Computed properties of ZrRuNiAl (F-43m)

This crystal was modelled from HfRuCoAl (F-43m) by replacing Co by Ni, then replacing Hf by Zr.

We optimised the atoms and lattice with plane-wave PBEsol in our DFT code, keeping the symmetry. For comparison we relaxed it with the hybrid HSE06 (our DFT code) and the machine-learned potential PET-OMat-S.

Computing times, on virtual CPUs of a shared AMD EPYC server
Method | k-points | One run
PBEsol (our DFT code) | 11×11×11 | 18 s on 1 CPU
r2SCAN (our DFT code) | 11×11×11 | 20 s on 1 CPU
HSE06 (our DFT code) | 9×9×9 | 59 s on 4 CPUs
RPA@r2SCAN (VASP) | n/a | not given
PET-OMat-S | n/a | under 1 s on 1 CPU
PBEsol+DMFT (w2dynamics) | 16×16×16 | not given
One run is the wall time to compute the 4-atom cell from scratch, at fixed geometry with those k-points, plus any analysis of its bands, orbitals and charges, which differs between methods. The RPA's time for a cell covers about twenty starts of its program, on the primitive cell and several k-meshes, which count as one run. DMFT's k-points and times are for primitive cells, which can have fewer atoms, and one run covers its bands and all the iterations of its loop.

The properties listed below are for a state with no moment on Ni. The Fermi velocity is from interpolated bands, which at times puts it 10 to 20% too low. HSE06 tends to make a metal's bands too wide and its moments too large, so a GGA is often nearer to measurement. The density of states is a broadened average over interpolated bands, and can be 20% or more from the value at the Fermi level itself.

The crystal is cubic, F-43m (No. 216), with a = 6.158 Å. Its sites are Al 4b (0, 0, 1/2); Ni 4c (1/4, 1/4, 1/4); Ru 4d (1/4, 1/4, 3/4); Zr 4a (0, 0, 0).

Formation energy (eV/atom): PBEsol gives −0.598, HSE06 gives −0.713, PET-OMat-S gives −0.603
Volume per atom (Å³): PBEsol gives 14.59, HSE06 gives 14.70, PET-OMat-S gives 15.05
Bulk modulus (GPa): PBEsol gives 185, PET-OMat-S gives 167
Density of states at E_F (states/eV per atom): PBEsol gives 0.68, HSE06 gives 0.56
Shear modulus (GPa): PBEsol gives 48, PET-OMat-S gives 41
Debye temperature from elasticity (K): PBEsol gives 338, PET-OMat-S gives 317
Highest phonon at Γ (cm⁻¹): PBEsol gives 286, HSE06 gives 284, PET-OMat-S gives 273
Mean Fermi velocity (10⁵ m/s): PBEsol gives 3.8, HSE06 gives 4.7

It has no band gap in PBEsol. It has none in HSE06 either. Dynamical mean-field theory (PBEsol+DMFT in w2dynamics; U = 8.5 eV and J = 0.93 eV on Ni d; U = 4.7 eV and J = 0.62 eV on Ru d) describes the paramagnet at 600 K. Such results depend on U and J. The paramagnet is a Fermi liquid. It has a mass enhancement of 1.2 and no large unscreened d moment.

At 0 K, PBEsol finds no imaginary vibration at the zone centre, though HSE06 finds it unstable against strain. The RPA's numerical error is about 5 meV per atom in a crystal with a clear gap and 15 in one without, or at times three times that, so it doesn't resolve smaller differences. Its formation energies count from magnetic elements whose own energies can be 0.1 to 0.2 eV per atom off. In RPA@r2SCAN (VASP), at the PBEsol geometry and so with some strain energy, this crystal's formation energy from the elements is −0.598 eV/atom.